Relaxed structures: LaSF

The amount of Br in LaSF was varied, by putting it in place of one F atom in cells of 48, 24 and 12 atoms. In each cell the atoms and the lattice relaxed.

Br substituting for F in LaSF (P4/nmm), 6.25% Br, relaxed in HSE06 (our DFT code):
{"group": "I-42m", "cell": {"a": 11.485, "c": 14.184}, "sites": [["Br", "2a", 0, 0, 0], ["F", "2b", 0, 0, 0.5], ["F", "4c", 0, 0.5, 0], ["F", "8f", 0, 0.2607, 0], ["F", "8g", 0, 0.2529, 0.5], ["F", "8i", 0.2485, 0.2485, 0.0041], ["La", "8i", 0.1253, 0.1253, 0.6126], ["La", "8i", 0.1342, 0.1342, 0.1331], ["La", "16j", 0.1223, 0.3724, 0.8873], ["S", "8i", 0.1255, 0.1255, 0.8189], ["S", "8i", 0.1267, 0.1267, 0.3336], ["S", "16j", 0.1207, 0.3739, 0.6774]]}

Br substituting for F in LaSF (P4/nmm), 6.25% Br, relaxed in PBEsol (our DFT code):
{"group": "I-42m", "cell": {"a": 11.38, "c": 14.013}, "sites": [["Br", "2a", 0, 0, 0], ["F", "2b", 0, 0, 0.5], ["F", "4c", 0, 0.5, 0], ["F", "8f", 0, 0.2589, 0], ["F", "8g", 0, 0.2531, 0.5], ["F", "8i", 0.2482, 0.2482, 0.0039], ["La", "8i", 0.1252, 0.1252, 0.6122], ["La", "8i", 0.1344, 0.1344, 0.1327], ["La", "16j", 0.1224, 0.3722, 0.8874], ["S", "8i", 0.1252, 0.1252, 0.8189], ["S", "8i", 0.1267, 0.1267, 0.3339], ["S", "16j", 0.1202, 0.3739, 0.6775]]}

Br substituting for F in LaSF (P4/nmm), 6.25% Br, relaxed in r2SCAN (our DFT code):
{"group": "I-42m", "cell": {"a": 11.525, "c": 14.164}, "sites": [["Br", "2a", 0, 0, 0], ["F", "2b", 0, 0, 0.5], ["F", "4c", 0, 0.5, 0], ["F", "8f", 0, 0.2594, 0], ["F", "8g", 0, 0.253, 0.5], ["F", "8i", 0.2482, 0.2482, 0.0037], ["La", "8i", 0.1253, 0.1253, 0.6121], ["La", "8i", 0.1344, 0.1344, 0.1325], ["La", "16j", 0.1224, 0.3723, 0.8876], ["S", "8i", 0.1257, 0.1257, 0.8191], ["S", "8i", 0.1267, 0.1267, 0.3342], ["S", "16j", 0.1208, 0.374, 0.6765]]}

Br substituting for F in LaSF (P4/nmm), 6.25% Br, relaxed in LDA (CP2K):
{"group": "I-42m", "cell": {"a": 11.334, "c": 13.9}, "sites": [["Br", "2a", 0, 0, 0], ["F", "2b", 0, 0, 0.5], ["F", "4c", 0, 0.5, 0], ["F", "8f", 0, 0.2572, 0], ["F", "8g", 0, 0.2533, 0.5], ["F", "8i", 0.248, 0.248, 0.0037], ["La", "8i", 0.1252, 0.1252, 0.6115], ["La", "8i", 0.1346, 0.1346, 0.132], ["La", "16j", 0.1225, 0.3721, 0.8878], ["S", "8i", 0.1254, 0.1254, 0.8189], ["S", "8i", 0.1267, 0.1267, 0.3346], ["S", "16j", 0.12, 0.374, 0.6768]]}

Br substituting for F in LaSF (P4/nmm), 12.5% Br, relaxed in HSE06 (our DFT code):
{"group": "I-4m2", "cell": {"a": 8.158, "c": 14.43}, "sites": [["Br", "2a", 0, 0, 0], ["F", "2b", 0, 0, 0.5], ["F", "4f", 0, 0.5, 0.503], ["F", "8g", 0.24, 0.24, 0.5], ["La", "8i", 0, 0.2556, 0.3894], ["La", "8i", 0, 0.2625, 0.8707], ["S", "8i", 0, 0.2471, 0.6734], ["S", "8i", 0, 0.2514, 0.1792]]}

Br substituting for F in LaSF (P4/nmm), 12.5% Br, relaxed in PBEsol (our DFT code):
{"group": "I-4m2", "cell": {"a": 8.079, "c": 14.253}, "sites": [["Br", "2a", 0, 0, 0], ["F", "2b", 0, 0, 0.5], ["F", "4f", 0, 0.5, 0.5034], ["F", "8g", 0.2416, 0.2416, 0.5], ["La", "8i", 0, 0.2555, 0.3893], ["La", "8i", 0, 0.2633, 0.8713], ["S", "8i", 0, 0.2457, 0.6733], ["S", "8i", 0, 0.2513, 0.1794]]}

Br substituting for F in LaSF (P4/nmm), 12.5% Br, relaxed in r2SCAN (our DFT code):
{"group": "I-4m2", "cell": {"a": 8.183, "c": 14.418}, "sites": [["Br", "2a", 0, 0, 0], ["F", "2b", 0, 0, 0.5], ["F", "4f", 0, 0.5, 0.5033], ["F", "8g", 0.241, 0.241, 0.5], ["La", "8i", 0, 0.2556, 0.3895], ["La", "8i", 0, 0.2631, 0.8714], ["S", "8i", 0, 0.2469, 0.6729], ["S", "8i", 0, 0.2519, 0.1787]]}

Br substituting for F in LaSF (P4/nmm), 12.5% Br, relaxed in LDA (CP2K):
{"group": "I-4m2", "cell": {"a": 8.045, "c": 14.14}, "sites": [["Br", "2a", 0, 0, 0], ["F", "2b", 0, 0, 0.5], ["F", "4f", 0, 0.5, 0.5034], ["F", "8g", 0.2432, 0.2432, 0.5], ["La", "8i", 0, 0.2557, 0.3897], ["La", "8i", 0, 0.2638, 0.8719], ["S", "8i", 0, 0.2449, 0.6725], ["S", "8i", 0, 0.2514, 0.1795]]}

Br substituting for F in LaSF (P4/nmm), 25% Br, relaxed in HSE06 (our DFT code):
{"group": "I-42m", "cell": {"a": 5.872, "c": 14.549}, "sites": [["Br", "2a", 0, 0, 0], ["F", "2b", 0, 0, 0.5], ["F", "4c", 0, 0.5, 0], ["La", "8i", 0.2308, 0.2308, 0.3762], ["S", "8i", 0.2497, 0.2497, 0.6776]]}

Br substituting for F in LaSF (P4/nmm), 25% Br, relaxed in PBEsol (our DFT code):
{"group": "I-42m", "cell": {"a": 5.805, "c": 14.398}, "sites": [["Br", "2a", 0, 0, 0], ["F", "2b", 0, 0, 0.5], ["F", "4c", 0, 0.5, 0], ["La", "8i", 0.2304, 0.2304, 0.3763], ["S", "8i", 0.2476, 0.2476, 0.1774]]}

Br substituting for F in LaSF (P4/nmm), 25% Br, relaxed in r2SCAN (our DFT code):
{"group": "I-42m", "cell": {"a": 5.89, "c": 14.549}, "sites": [["Br", "2a", 0, 0, 0], ["F", "2b", 0, 0, 0.5], ["F", "4c", 0, 0.5, 0], ["La", "8i", 0.2303, 0.2303, 0.3765], ["S", "8i", 0.2493, 0.2493, 0.6773]]}

Br substituting for F in LaSF (P4/nmm), 25% Br, relaxed in LDA (CP2K):
{"group": "I-42m", "cell": {"a": 5.775, "c": 14.325}, "sites": [["Br", "2a", 0, 0, 0], ["F", "2b", 0, 0, 0.5], ["F", "4c", 0, 0.5, 0], ["La", "8i", 0.2301, 0.2301, 0.3768], ["S", "8i", 0.2467, 0.2467, 0.1771]]}
